Relaxed structures: MgGeO3

Biaxial strain was applied to MgGeO3 in the (001) plane. Positive strain is tensile. Indices refer to the conventional cell of the ordered crystal (C2/m). The atoms and the rest of the lattice relaxed, so that the only stress is the imposed one.

MgGeO3 (C2/m), -3% biaxial strain in the (001) plane, relaxed in PBEsol (VASP):
{"group": "C2/m", "cell": {"a": 10.713, "b": 2.86, "c": 6.575, "beta": 103.43}, "sites": [["Ge", "4i", 0.1542, 0.5, 0.3298], ["Mg", "4i", 0.1276, 0, 0.8362], ["O", "4i", 0.0076, 0.5, 0.7868], ["O", "4i", 0.158, 0, 0.526], ["O", "4i", 0.2086, 0, 0.159]]}

MgGeO3 (C2/m), -1.5% biaxial strain in the (001) plane, relaxed in PBEsol (VASP):
{"group": "C2/m", "cell": {"a": 10.878, "b": 2.904, "c": 6.518, "beta": 104.46}, "sites": [["Ge", "4i", 0.1545, 0.5, 0.3273], ["Mg", "4i", 0.1254, 0, 0.831], ["O", "4i", 0.0077, 0.5, 0.7831], ["O", "4i", 0.1605, 0, 0.527], ["O", "4i", 0.2053, 0, 0.1565]]}

MgGeO3 (C2/m), +1.5% biaxial strain in the (001) plane, relaxed in PBEsol (VASP):
{"group": "C2/m", "cell": {"a": 11.209, "b": 2.993, "c": 6.386, "beta": 105.84}, "sites": [["Ge", "4i", 0.1561, 0.5, 0.3223], ["Mg", "4i", 0.1168, 0, 0.8214], ["O", "4i", 0.0053, 0.5, 0.773], ["O", "4i", 0.1657, 0, 0.5323], ["O", "4i", 0.1967, 0, 0.15]]}

MgGeO3 (C2/m), +3% biaxial strain in the (001) plane, relaxed in PBEsol (VASP):
{"group": "C2/m", "cell": {"a": 11.375, "b": 3.037, "c": 6.307, "beta": 106.18}, "sites": [["Ge", "4i", 0.1572, 0.5, 0.3197], ["Mg", "4i", 0.1103, 0, 0.816], ["O", "4i", 0.0029, 0.5, 0.766], ["O", "4i", 0.1686, 0, 0.5372], ["O", "4i", 0.1908, 0, 0.1457]]}

MgGeO3 (C2/m), +3% biaxial strain in the (001) plane, other dimensions held, relaxed in PBEsol (VASP):
{"group": "C2/m", "cell": {"a": 11.375, "b": 3.037, "c": 6.469, "beta": 105.71}, "sites": [["Ge", "4i", 0.1575, 0.5, 0.323], ["Mg", "4i", 0.1121, 0, 0.8198], ["O", "4i", 0.0028, 0.5, 0.7668], ["O", "4i", 0.168, 0, 0.536], ["O", "4i", 0.1923, 0, 0.1494]]}
